Orthorhombic PbTa3C2Ge2 from first principles

PbTa3C2Ge2 was built from SnSi3C2Ge2 (Cmm2; itself made from SiGe by substitution) by replacing Sn by Pb, then replacing Si by Ta.

Structure relaxed by r2SCAN in the program VASP. Relaxed separately: PBE (VASP).

Computing times, on virtual CPUs of a shared server
Method | k-points | One run
r2SCAN (VASP) | 8×8×7 | not given
r2SCAN (GPAW) | 8×8×7 | 2.9 min on 8 CPUs
PBE (VASP) | 8×8×7 | not given
MS2 (GPAW) | 8×8×7 | 3.4 min on 8 CPUs
One run is the wall time to compute the 8-atom cell from scratch, at fixed geometry with those k-points, plus any analysis of its bands, orbitals and charges, which differs between methods.

A machine-learned potential finds that this structure, once disturbed, distorts and gains at least 34 meV per atom. The density of states is a broadened average over interpolated bands, and can be 20% or more from the value at the Fermi level itself. The formation energy's elemental references include diamond-cubic C.

The crystal is orthorhombic (Cmm2). Its primitive cell in fractional coordinates:
a, b, c = 5.412, 5.412, 5.711 Å; α, β, γ = 90°, 90°, 107.49°
C 0.3034 0.6966 0.7504
C 0.6966 0.3034 0.7504
Ta 0 0.5 0.9509
Ta 0.5 0.5 0.5587
Ta 0.5 0 0.9509
Ge 0.2209 0.2209 0.1983
Ge 0.7791 0.7791 0.1983
Pb 0 0 0.6421

Method | Formation energy (eV/atom) | Volume per atom (Å³) | Density of states at E_F (states/eV per atom)
r2SCAN | 0.435 | 19.94 | 0.58
PBE | 0.483 | 20.32 | 0.63

It has no band gap in r2SCAN, and the states at the Fermi level are mainly Ta d. The machine-learned potential PET-MAD-S 1.6 has no result, as it relaxes the crystal to another structure.

In r2SCAN it is unstable against its elements.